Relaxed structures: Rb2YScS4

The outermost plane of Rb on both faces of a (11-20) film of Rb2YScS4 was replaced by Na, K or Cs. The film has 32 atoms in its cell. They relaxed, at the in-plane lattice that an earlier step gave it.

A (11-20) film of Rb2YScS4, about 8 Å thick, relaxed in PBEsol (GPAW):
32
Lattice="15.0379 0 0 0 6.7772 0 0 0 18.8691" pbc="T T F"
Rb 11.122 0.806 6.074
Rb 3.916 5.971 6.074
S 1.413 1.289 6.336
S 13.624 5.488 6.336
S 6.318 1.388 6.464
S 8.72 5.39 6.464
Y 0 3.389 6.837
Sc 7.519 3.389 7.165
Y 0 0 8.2
Sc 7.519 0 8.185
Rb 3.785 2.327 8.276
Rb 11.253 4.45 8.276
S 13.5 2.2 8.511
S 1.538 4.577 8.511
S 8.987 2.13 8.612
S 6.051 4.648 8.612
S 6.051 1.259 10.257
S 8.987 5.518 10.257
S 1.538 1.189 10.358
S 13.5 5.589 10.358
Rb 11.253 1.062 10.593
Rb 3.785 5.716 10.593
Y 0 3.389 10.669
Sc 7.519 3.389 10.684
Sc 7.519 0 11.704
Y 0 0 12.032
S 8.72 2.001 12.405
S 6.318 4.776 12.405
S 13.624 2.099 12.533
S 1.413 4.678 12.533
Rb 3.916 2.583 12.795
Rb 11.122 4.194 12.795

A (11-20) film of Rb2YScS4, about 8 Å thick, relaxed in LDA (our DFT code):
32
Lattice="15.0379 0 0 0 6.7772 0 0 0 18.8691" pbc="T T F"
Rb 11.133 0.774 6.256
Rb 3.905 6.004 6.256
S 1.431 1.297 6.422
S 13.606 5.48 6.422
S 6.301 1.388 6.549
S 8.736 5.389 6.549
Y 0 3.389 6.862
Sc 7.519 3.389 7.185
Y 0 0 8.227
Sc 7.519 0 8.218
Rb 3.788 2.359 8.314
Rb 11.25 4.418 8.314
S 13.5 2.198 8.519
S 1.538 4.58 8.519
S 8.98 2.137 8.621
S 6.058 4.64 8.621
S 6.058 1.251 10.248
S 8.98 5.526 10.248
S 1.538 1.191 10.35
S 13.5 5.586 10.35
Rb 11.25 1.029 10.556
Y 0 3.389 10.642
Rb 3.788 5.748 10.556
Sc 7.519 3.389 10.651
Sc 7.519 0 11.684
Y 0 0 12.007
S 8.736 2.001 12.32
S 6.301 4.776 12.32
S 13.606 2.091 12.447
S 1.431 4.686 12.447
Rb 3.905 2.615 12.613
Rb 11.133 4.162 12.613

A (11-20) film of Rb2YScS4, about 8 Å thick, relaxed in r2SCAN (our DFT code):
32
Lattice="15.0379 0 0 0 6.7772 0 0 0 18.8691" pbc="T T F"
Rb 11.115 0.864 5.974
Rb 3.923 5.913 5.974
S 1.416 1.281 6.264
S 13.622 5.496 6.264
S 6.318 1.389 6.398
S 8.72 5.388 6.398
Y 0 3.389 6.784
Sc 7.519 3.389 7.128
Sc 7.519 0 8.144
Y 0 0 8.172
Rb 3.785 2.285 8.256
Rb 11.253 4.492 8.256
S 13.492 2.202 8.485
S 1.545 4.575 8.485
S 8.995 2.121 8.579
S 6.043 4.656 8.579
S 6.043 1.267 10.291
S 8.995 5.51 10.291
S 1.545 1.186 10.384
S 13.492 5.591 10.384
Rb 11.253 1.104 10.613
Rb 3.785 5.674 10.613
Y 0 3.389 10.697
Sc 7.519 3.389 10.726
Sc 7.519 0 11.741
Y 0 0 12.085
S 8.72 2 12.472
S 6.318 4.778 12.472
S 13.622 2.107 12.605
S 1.416 4.67 12.605
Rb 3.923 2.525 12.895
Rb 11.115 4.253 12.895

A (11-20) film of Rb2YScS4, about 8 Å thick, with Na for the outermost Rb, relaxed in PBEsol (GPAW):
32
Lattice="15.0379 0 0 0 6.7772 0 0 0 19.7086" pbc="T T F"
Na 3.894 0.278 6.191
Na 11.144 6.499 6.191
S 1.467 1.293 6.762
S 13.571 5.484 6.762
S 6.256 1.377 6.9
S 8.782 5.4 6.9
Y 0 3.389 7.23
Sc 7.519 3.389 7.54
Y 0 0 8.643
Sc 7.519 0 8.641
Rb 3.79 2.435 8.837
Rb 11.248 4.343 8.837
S 13.554 2.215 8.941
S 1.484 4.562 8.941
S 8.935 2.152 9.033
S 6.103 4.625 9.033
S 6.103 1.236 10.676
S 8.935 5.541 10.676
S 1.484 1.173 10.768
S 13.554 5.604 10.768
Rb 11.248 0.954 10.872
Rb 3.79 5.823 10.872
Y 0 3.389 11.066
Sc 7.519 3.389 11.068
Sc 7.519 0 12.169
Y 0 0 12.479
S 8.782 2.011 12.809
S 6.256 4.766 12.809
S 13.571 2.096 12.947
S 1.467 4.681 12.947
Na 11.144 3.111 13.518
Na 3.894 3.666 13.518

A (11-20) film of Rb2YScS4, about 8 Å thick, with Na for the outermost Rb, relaxed in LDA (our DFT code):
32
Lattice="15.0379 0 0 0 6.7772 0 0 0 19.7086" pbc="T T F"
Na 3.895 0.346 6.275
Na 11.143 6.431 6.275
S 1.488 1.307 6.842
S 13.55 5.47 6.842
S 6.24 1.384 6.979
S 8.798 5.393 6.979
Y 0 3.389 7.261
Sc 7.519 3.389 7.567
Y 0 0 8.661
Sc 7.519 0 8.666
Rb 3.791 2.468 8.897
Rb 11.247 4.31 8.897
S 8.924 2.157 9.045
S 13.559 2.213 8.954
S 1.479 4.564 8.954
S 6.114 4.62 9.045
S 6.114 1.232 10.663
S 8.924 5.546 10.663
Rb 11.247 0.921 10.811
S 1.479 1.176 10.755
S 13.559 5.602 10.755
Rb 3.791 5.856 10.811
Y 0 3.389 11.047
Sc 7.519 3.389 11.042
Sc 7.519 0 12.142
Y 0 0 12.447
S 8.798 2.005 12.729
S 6.24 4.773 12.729
S 13.55 2.082 12.867
S 1.488 4.695 12.867
Na 11.143 3.042 13.434
Na 3.895 3.735 13.434

A (11-20) film of Rb2YScS4, about 8 Å thick, with Na for the outermost Rb, relaxed in r2SCAN (our DFT code):
32
Lattice="15.0379 0 0 0 6.7772 0 0 0 19.7086" pbc="T T F"
Na 3.898 0.232 6.142
Na 11.14 6.545 6.142
S 1.473 1.279 6.697
S 13.565 5.498 6.697
S 6.251 1.372 6.842
S 8.786 5.406 6.842
Y 0 3.389 7.172
Sc 7.519 3.389 7.496
Y 0 0 8.623
Sc 7.519 0 8.609
Rb 3.789 2.397 8.813
Rb 11.249 4.38 8.813
S 13.545 2.218 8.911
S 1.493 4.559 8.911
S 8.944 2.146 8.997
S 6.094 4.632 8.997
S 6.094 1.243 10.711
S 8.944 5.534 10.711
S 1.493 1.17 10.797
S 13.545 5.607 10.797
Rb 11.249 0.991 10.896
Rb 3.789 5.786 10.896
Y 0 3.389 11.085
Sc 7.519 3.389 11.1
Sc 7.519 0 12.212
Y 0 0 12.536
S 8.786 2.017 12.867
S 6.251 4.76 12.867
S 13.565 2.11 13.011
S 1.473 4.667 13.011
Na 11.14 3.157 13.566
Na 3.898 3.621 13.566

A (11-20) film of Rb2YScS4, about 8 Å thick, with K for the outermost Rb, relaxed in PBEsol (GPAW):
32
Lattice="15.0379 0 0 0 6.7772 0 0 0 19.7086" pbc="T T F"
K 11.137 0.67 6.655
K 3.901 6.108 6.655
S 1.435 1.285 6.782
S 13.603 5.493 6.782
S 6.29 1.38 6.905
S 8.748 5.397 6.905
Y 0 3.389 7.241
Sc 7.519 3.389 7.567
Y 0 0 8.627
Sc 7.519 0 8.603
Rb 3.787 2.363 8.716
Rb 11.251 4.414 8.716
S 13.501 2.197 8.917
S 1.537 4.58 8.917
S 8.988 2.121 9.009
S 6.05 4.656 9.009
S 6.05 1.267 10.699
S 8.988 5.51 10.699
S 1.537 1.192 10.791
S 13.501 5.586 10.791
Rb 11.251 1.026 10.993
Rb 3.787 5.751 10.993
Y 0 3.389 11.082
Sc 7.519 3.389 11.106
Sc 7.519 0 12.142
Y 0 0 12.468
S 8.748 2.008 12.803
S 6.29 4.769 12.803
S 13.603 2.104 12.926
S 1.435 4.673 12.926
K 3.901 2.719 13.054
K 11.137 4.058 13.054

A (11-20) film of Rb2YScS4, about 8 Å thick, with K for the outermost Rb, relaxed in LDA (our DFT code):
32
Lattice="15.0379 0 0 0 6.7772 0 0 0 19.7086" pbc="T T F"
K 11.146 0.642 6.83
K 3.892 6.135 6.83
S 1.454 1.294 6.869
S 13.584 5.483 6.869
S 6.274 1.382 6.992
S 8.764 5.395 6.992
Y 0 3.389 7.268
Sc 7.519 3.389 7.59
Sc 7.519 0 8.636
Y 0 0 8.654
Rb 3.79 2.396 8.751
Rb 11.248 4.381 8.751
S 13.5 2.193 8.925
S 1.538 4.584 8.925
S 8.982 2.127 9.019
S 6.056 4.651 9.019
S 6.056 1.262 10.69
S 8.982 5.515 10.69
S 1.538 1.196 10.784
S 13.5 5.582 10.784
Rb 11.248 0.993 10.958
Rb 3.79 5.784 10.958
Y 0 3.389 11.055
Sc 7.519 3.389 11.073
Sc 7.519 0 12.119
Y 0 0 12.441
S 8.764 2.007 12.717
S 6.274 4.77 12.717
S 13.584 2.095 12.839
S 1.454 4.683 12.839
K 3.892 2.747 12.878
K 11.146 4.03 12.878

A (11-20) film of Rb2YScS4, about 8 Å thick, with K for the outermost Rb, relaxed in r2SCAN (our DFT code):
32
Lattice="15.0379 0 0 0 6.7772 0 0 0 19.7086" pbc="T T F"
K 11.134 0.722 6.574
K 3.904 6.055 6.574
S 1.438 1.274 6.712
S 13.6 5.503 6.712
S 6.288 1.381 6.836
S 8.75 5.397 6.836
Y 0 3.389 7.185
Sc 7.519 3.389 7.526
Y 0 0 8.599
Sc 7.519 0 8.551
Rb 3.787 2.32 8.699
Rb 11.251 4.457 8.699
S 13.493 2.199 8.888
S 1.545 4.578 8.888
S 8.998 2.109 8.968
S 6.04 4.668 8.968
S 6.04 1.279 10.74
S 8.998 5.498 10.74
S 1.545 1.189 10.82
S 13.493 5.588 10.82
Rb 11.251 1.068 11.01
Rb 3.787 5.709 11.01
Y 0 3.389 11.11
Sc 7.519 3.389 11.158
Sc 7.519 0 12.183
Y 0 0 12.524
S 8.75 2.008 12.872
S 6.288 4.769 12.872
S 13.6 2.114 12.997
S 1.438 4.663 12.997
K 3.904 2.667 13.135
K 11.134 4.11 13.135

A (11-20) film of Rb2YScS4, about 8 Å thick, with Cs for the outermost Rb, relaxed in PBEsol (GPAW):
32
Lattice="15.0379 0 0 0 6.7772 0 0 0 19.7086" pbc="T T F"
Cs 11.103 0.945 6.29
Cs 3.935 5.832 6.29
S 1.395 1.293 6.732
S 13.643 5.484 6.732
S 6.343 1.395 6.862
S 8.695 5.382 6.862
Y 0 3.389 7.273
Sc 7.519 3.389 7.603
Y 0 0 8.614
Sc 7.519 0 8.606
Rb 3.783 2.295 8.678
Rb 11.255 4.482 8.678
S 13.5 2.202 8.945
S 1.538 4.575 8.945
S 8.985 2.135 9.052
S 6.053 4.642 9.052
S 6.053 1.253 10.656
S 8.985 5.524 10.656
S 1.538 1.186 10.764
S 13.5 5.591 10.764
Rb 11.255 1.094 11.031
Rb 3.783 5.684 11.031
Y 0 3.389 11.095
Sc 7.519 3.389 11.102
Sc 7.519 0 12.106
Y 0 0 12.436
S 8.695 1.994 12.847
S 6.343 4.784 12.847
S 13.643 2.095 12.977
S 1.395 4.682 12.977
Cs 3.935 2.444 13.419
Cs 11.103 4.334 13.419

A (11-20) film of Rb2YScS4, about 8 Å thick, with Cs for the outermost Rb, relaxed in LDA (our DFT code):
32
Lattice="15.0379 0 0 0 6.7772 0 0 0 19.7086" pbc="T T F"
Cs 11.114 0.915 6.464
Cs 3.923 5.862 6.464
S 1.412 1.3 6.815
S 13.625 5.477 6.815
S 6.328 1.393 6.945
S 8.71 5.384 6.945
Y 0 3.389 7.297
Sc 7.519 3.389 7.622
Y 0 0 8.641
Sc 7.519 0 8.642
Rb 3.786 2.326 8.716
Rb 11.252 4.451 8.716
S 13.501 2.201 8.953
S 1.537 4.576 8.953
S 8.977 2.147 9.065
S 6.061 4.63 9.065
S 6.061 1.241 10.644
S 8.977 5.536 10.644
S 1.537 1.188 10.756
S 13.501 5.59 10.756
Rb 11.252 1.063 10.992
Rb 3.786 5.715 10.992
Y 0 3.389 11.067
Sc 7.519 3.389 11.066
Sc 7.519 0 12.086
Y 0 0 12.412
S 8.71 1.995 12.763
S 6.328 4.782 12.763
S 13.625 2.089 12.893
S 1.412 4.688 12.893
Cs 3.923 2.473 13.244
Cs 11.114 4.304 13.244

A (11-20) film of Rb2YScS4, about 8 Å thick, with Cs for the outermost Rb, relaxed in r2SCAN (our DFT code):
32
Lattice="15.0379 0 0 0 6.7772 0 0 0 19.7086" pbc="T T F"
Cs 11.092 1.017 6.158
Cs 3.946 5.761 6.158
S 1.397 1.288 6.655
S 13.641 5.489 6.655
S 6.345 1.398 6.795
S 8.692 5.379 6.795
Y 0 3.389 7.224
Sc 7.519 3.389 7.571
Y 0 0 8.586
Sc 7.519 0 8.569
Rb 3.782 2.253 8.652
Rb 11.255 4.524 8.652
S 13.493 2.204 8.922
S 1.545 4.573 8.922
S 8.993 2.129 9.025
S 6.045 4.648 9.025
S 6.045 1.26 10.684
S 8.993 5.517 10.684
S 1.545 1.184 10.786
S 13.493 5.593 10.786
Rb 11.255 1.136 11.057
Y 0 3.389 11.123
Sc 7.519 3.389 11.14
Rb 3.782 5.641 11.057
Sc 7.519 0 12.138
Y 0 0 12.484
S 8.692 1.99 12.914
S 6.345 4.787 12.914
S 13.641 2.101 13.053
S 1.397 4.677 13.053
Cs 3.946 2.372 13.551
Cs 11.092 4.405 13.551
